Relaxed structures: RuGa

The amount of In in strained RuGa was varied, by putting it in place of one Ga atom in cells of 32, 16 and 8 atoms. In each cell the atoms and the lattice normal to the strained plane relaxed.

RuGa (P4/mmm), under -1.5% of biaxial strain in the (001) plane, relaxed in r2SCAN (GPAW):
{"group": "P4/mmm", "cell": {"a": 2.946, "c": 3.06}, "sites": [["Ga", "1a", 0, 0, 0], ["Ru", "1d", 0.5, 0.5, 0.5]]}

RuGa (P4/mmm), under -1.5% of biaxial strain in the (001) plane, relaxed in HSE12s (VASP):
{"group": "P4/mmm", "cell": {"a": 2.946, "c": 3.028}, "sites": [["Ga", "1a", 0, 0, 0], ["Ru", "1d", 0.5, 0.5, 0.5]]}

RuGa (P4/mmm), under -1.5% of biaxial strain in the (001) plane, relaxed in HSE06 (VASP):
{"group": "P4/mmm", "cell": {"a": 2.946, "c": 3.053}, "sites": [["Ga", "1a", 0, 0, 0], ["Ru", "1d", 0.5, 0.5, 0.5]]}

In substituting for Ga in RuGa (P4/mmm), under -1.5% of biaxial strain in the (001) plane, 6.25% In, relaxed in PBEsol (Quantum ESPRESSO):
{"group": "I4/mmm", "cell": {"a": 8.332, "c": 12.272}, "sites": [["Ga", "2b", 0, 0, 0.5], ["Ga", "4c", 0, 0.5, 0], ["Ga", "4d", 0, 0.5, 0.25], ["Ga", "4e", 0, 0, 0.2494], ["Ga", "8f", 0.25, 0.25, 0.25], ["Ga", "8h", 0.2498, 0.2498, 0], ["In", "2a", 0, 0, 0], ["Ru", "16n", 0, 0.2485, 0.3758], ["Ru", "16n", 0, 0.2563, 0.1286]]}

In substituting for Ga in RuGa (P4/mmm), under -1.5% of biaxial strain in the (001) plane, 12.5% In, relaxed in PBEsol (Quantum ESPRESSO):
{"group": "I4/mmm", "cell": {"a": 8.332, "c": 6.206}, "sites": [["Ga", "2b", 0, 0, 0.5], ["Ga", "4c", 0, 0.5, 0], ["Ga", "8h", 0.2467, 0.2467, 0], ["In", "2a", 0, 0, 0], ["Ru", "16n", 0, 0.2549, 0.2607]]}

In substituting for Ga in RuGa (P4/mmm), under -1.5% of biaxial strain in the (001) plane, 25% In, relaxed in PBEsol (Quantum ESPRESSO):
{"group": "I4/mmm", "cell": {"a": 5.891, "c": 6.33}, "sites": [["Ga", "2b", 0, 0, 0.5], ["Ga", "4c", 0, 0.5, 0], ["In", "2a", 0, 0, 0], ["Ru", "8f", 0.25, 0.25, 0.25]]}

In substituting for Ga in RuGa (P4/mmm), under -1.5% of biaxial strain in the (001) plane, 25% In, relaxed in r2SCAN (GPAW):
{"group": "I4/mmm", "cell": {"a": 5.891, "c": 6.392}, "sites": [["Ga", "2b", 0, 0, 0.5], ["Ga", "4c", 0, 0.5, 0], ["In", "2a", 0, 0, 0], ["Ru", "8f", 0.25, 0.25, 0.25]]}
